CrCoSi (Pnma)

The starting structure is Materials Project mp-1095673.

VASP relaxed the atoms and the lattice in PBE, with PBE PAW potentials (Si, Cr_pv, Co), a 520 eV cutoff, Gaussian smearing of 0.1 eV and 5×7×4 k-points along the computed cell's own vectors. The spins are collinear and spin–orbit coupling is left out, so no moment has an orbital part. An atom's moment is the part within a sphere round it, so the atoms' moments needn't add up to the cell's. In a test, such moments on V to Ni lay typically 0.2 to 0.4 μB from measured ordered moments. In a test, a search of spin orders like the one below ended with antiparallel spins for three in four known antiferromagnets, and with parallel ones for seven in eight ferromagnets.

Computing times, on virtual CPUs of a shared server
Method | k-points | Work | Runs | Total CPU time
PBE (VASP) | 5×7×4 | 1 cell of 12 atoms, relaxed | 9 | 2.9 h
A total includes any relaxation, mostly from another method's geometry, and further runs for band edges, spin states, other properties or references, whose cells and meshes can differ.

The PBE formation energy is against the pure elements, each relaxed by the same method, and has no fitted corrections. In a test on known compounds, such values lay typically 0.05 eV per atom from measured enthalpies, and over 0.18 in one case of ten. It doesn't show whether the crystal is stable against other compounds.

The crystal is orthorhombic (Pnma). Its 12-atom cell in extended XYZ format, in Å:
12
Lattice="5.7922 0 0 0 3.6558 0 0 0 6.7452" pbc="T T T"
Si 1.54 0.914 2.54
Si 4.436 0.914 0.833
Si 4.252 2.742 4.205
Si 1.356 2.742 5.913
Cr 0.14 0.914 4.605
Cr 3.036 0.914 5.513
Cr 5.652 2.742 2.141
Cr 2.756 2.742 1.232
Co 0.858 0.914 0.399
Co 3.754 0.914 2.974
Co 4.934 2.742 6.346
Co 2.038 2.742 3.772

Spin moments in μB, in the same order of atoms:
PBE: −0.01 0.01 0.01 −0.01 2.25 −2.25 −2.25 2.25 −0.10 0.10 0.10 −0.10

Property | Method and value
Net spin moment of the 12-atom cell | PBE gives 0.00 μB
Formation energy | PBE gives −0.407 eV/atom
Volume | PBE gives 11.90 Å³ per atom

In PBE the state given has antiparallel spins that cancel, and a gap at the computed k-points. Its spins started with sizes of 3 μB on Cr. The crystal was first relaxed from a start with parallel spins, and two other patterns of signs were then tried at that geometry. The lower lay 125 meV per atom of Cr below the first state, so it was relaxed in its turn and is the one given. The first had parallel spins, with a net moment of 4.10 μB for this cell. An order that wasn't tried may lie lower. The relaxation kept the symmetry of the atoms and their starting spins. Any distortions of under 0.02 Å were then averaged out.